Relaxed structures: MoRh2Pt

A uniaxial stress strained MoRh2Pt along [010]. Positive strain is tensile. Indices refer to the conventional cell of the ordered crystal (Pmm2). On the hexagonal axes of the simpler crystal in which Mo and Pt aren't told apart, [010] is of the type <0001>. The atoms and the rest of the lattice relaxed, so that the only stress is the imposed one.

MoRh2Pt (Pmm2), relaxed in r2SCAN (VASP):
{"group": "Pmm2", "cell": {"a": 2.757, "b": 4.373, "c": 4.815}, "sites": [["Mo", "1b", 0, 0.5, 0.3402], ["Pt", "1d", 0.5, 0.5, 0.8367], ["Rh", "1a", 0, 0, 0.6586], ["Rh", "1c", 0.5, 0, 0.1646]]}

MoRh2Pt (Pmm2), relaxed in PBEsol (VASP):
{"group": "Pmm2", "cell": {"a": 2.74, "b": 4.349, "c": 4.776}, "sites": [["Mo", "1b", 0, 0.5, 0.3388], ["Pt", "1d", 0.5, 0.5, 0.8361], ["Rh", "1a", 0, 0, 0.6599], ["Rh", "1c", 0.5, 0, 0.1653]]}

MoRh2Pt (Pmm2), relaxed in LDA (GPAW):
{"group": "Pmm2", "cell": {"a": 2.722, "b": 4.327, "c": 4.745}, "sites": [["Mo", "1b", 0, 0.5, 0.3387], ["Pt", "1d", 0.5, 0.5, 0.8361], ["Rh", "1a", 0, 0, 0.6598], ["Rh", "1c", 0.5, 0, 0.1654]]}

MoRh2Pt (Pmm2), relaxed in vdW-DF-C09 (SIESTA):
{"group": "Pmm2", "cell": {"a": 2.746, "b": 4.363, "c": 4.786}, "sites": [["Mo", "1b", 0, 0.5, 0.3389], ["Pt", "1d", 0.5, 0.5, 0.8364], ["Rh", "1a", 0, 0, 0.6597], ["Rh", "1c", 0.5, 0, 0.1651]]}

MoRh2Pt (Pmm2), +0.75% uniaxial strain along [010], relaxed in r2SCAN (VASP):
{"group": "Pmm2", "cell": {"a": 2.749, "b": 4.406, "c": 4.805}, "sites": [["Mo", "1b", 0, 0.5, 0.3402], ["Pt", "1d", 0.5, 0.5, 0.837], ["Rh", "1a", 0, 0, 0.6585], ["Rh", "1c", 0.5, 0, 0.1642]]}

MoRh2Pt (Pmm2), +0.75% uniaxial strain along [010], relaxed in PBEsol (VASP):
{"group": "Pmm2", "cell": {"a": 2.733, "b": 4.382, "c": 4.767}, "sites": [["Mo", "1b", 0, 0.5, 0.3387], ["Pt", "1d", 0.5, 0.5, 0.8363], ["Rh", "1a", 0, 0, 0.6599], ["Rh", "1c", 0.5, 0, 0.165]]}

MoRh2Pt (Pmm2), +0.75% uniaxial strain along [010], relaxed in vdW-DF-C09 (SIESTA):
{"group": "Pmm2", "cell": {"a": 2.739, "b": 4.396, "c": 4.777}, "sites": [["Mo", "1b", 0, 0.5, 0.3388], ["Pt", "1d", 0.5, 0.5, 0.8367], ["Rh", "1a", 0, 0, 0.6596], ["Rh", "1c", 0.5, 0, 0.1648]]}

MoRh2Pt (Pmm2), +1.5% uniaxial strain along [010], relaxed in r2SCAN (VASP):
{"group": "Pmm2", "cell": {"a": 2.742, "b": 4.439, "c": 4.796}, "sites": [["Mo", "1b", 0, 0.5, 0.3402], ["Pt", "1d", 0.5, 0.5, 0.8374], ["Rh", "1a", 0, 0, 0.6585], ["Rh", "1c", 0.5, 0, 0.164]]}

MoRh2Pt (Pmm2), +1.5% uniaxial strain along [010], relaxed in PBEsol (VASP):
{"group": "Pmm2", "cell": {"a": 2.726, "b": 4.414, "c": 4.758}, "sites": [["Mo", "1b", 0, 0.5, 0.3387], ["Pt", "1d", 0.5, 0.5, 0.8366], ["Rh", "1a", 0, 0, 0.6599], ["Rh", "1c", 0.5, 0, 0.1648]]}

MoRh2Pt (Pmm2), +1.5% uniaxial strain along [010], relaxed in vdW-DF-C09 (SIESTA):
{"group": "Pmm2", "cell": {"a": 2.733, "b": 4.429, "c": 4.769}, "sites": [["Mo", "1b", 0, 0.5, 0.3388], ["Pt", "1d", 0.5, 0.5, 0.837], ["Rh", "1a", 0, 0, 0.6595], ["Rh", "1c", 0.5, 0, 0.1647]]}

MoRh2Pt (Pmm2), +2.25% uniaxial strain along [010], relaxed in r2SCAN (VASP):
{"group": "Pmm2", "cell": {"a": 2.736, "b": 4.471, "c": 4.787}, "sites": [["Mo", "1b", 0, 0.5, 0.3402], ["Pt", "1d", 0.5, 0.5, 0.8376], ["Rh", "1a", 0, 0, 0.6585], ["Rh", "1c", 0.5, 0, 0.1637]]}

MoRh2Pt (Pmm2), +2.25% uniaxial strain along [010], relaxed in PBEsol (VASP):
{"group": "Pmm2", "cell": {"a": 2.72, "b": 4.447, "c": 4.75}, "sites": [["Mo", "1b", 0, 0.5, 0.3387], ["Pt", "1d", 0.5, 0.5, 0.8368], ["Rh", "1a", 0, 0, 0.6598], ["Rh", "1c", 0.5, 0, 0.1646]]}

MoRh2Pt (Pmm2), +2.25% uniaxial strain along [010], relaxed in LDA (GPAW):
{"group": "Pmm2", "cell": {"a": 2.703, "b": 4.424, "c": 4.719}, "sites": [["Mo", "1b", 0, 0.5, 0.3388], ["Pt", "1d", 0.5, 0.5, 0.8368], ["Rh", "1a", 0, 0, 0.6598], ["Rh", "1c", 0.5, 0, 0.1646]]}

MoRh2Pt (Pmm2), +2.25% uniaxial strain along [010], relaxed in vdW-DF-C09 (SIESTA):
{"group": "Pmm2", "cell": {"a": 2.727, "b": 4.461, "c": 4.761}, "sites": [["Mo", "1b", 0, 0.5, 0.3389], ["Pt", "1d", 0.5, 0.5, 0.8372], ["Rh", "1a", 0, 0, 0.6594], ["Rh", "1c", 0.5, 0, 0.1644]]}

MoRh2Pt (Pmm2), +2.25% uniaxial strain along [010], other dimensions held, relaxed in r2SCAN (VASP):
{"group": "Pmm2", "cell": {"a": 2.756, "b": 4.471, "c": 4.815}, "sites": [["Mo", "1b", 0, 0.5, 0.3404], ["Pt", "1d", 0.5, 0.5, 0.8374], ["Rh", "1a", 0, 0, 0.6582], ["Rh", "1c", 0.5, 0, 0.164]]}

MoRh2Pt (Pmm2), +2.25% uniaxial strain along [010], other dimensions held, relaxed in PBEsol (VASP):
{"group": "Pmm2", "cell": {"a": 2.74, "b": 4.447, "c": 4.776}, "sites": [["Mo", "1b", 0, 0.5, 0.3389], ["Pt", "1d", 0.5, 0.5, 0.8367], ["Rh", "1a", 0, 0, 0.6596], ["Rh", "1c", 0.5, 0, 0.1648]]}

MoRh2Pt (Pmm2), +2.25% uniaxial strain along [010], other dimensions held, relaxed in vdW-DF-C09 (SIESTA):
{"group": "Pmm2", "cell": {"a": 2.746, "b": 4.461, "c": 4.786}, "sites": [["Mo", "1b", 0, 0.5, 0.3391], ["Pt", "1d", 0.5, 0.5, 0.837], ["Rh", "1a", 0, 0, 0.6593], ["Rh", "1c", 0.5, 0, 0.1646]]}
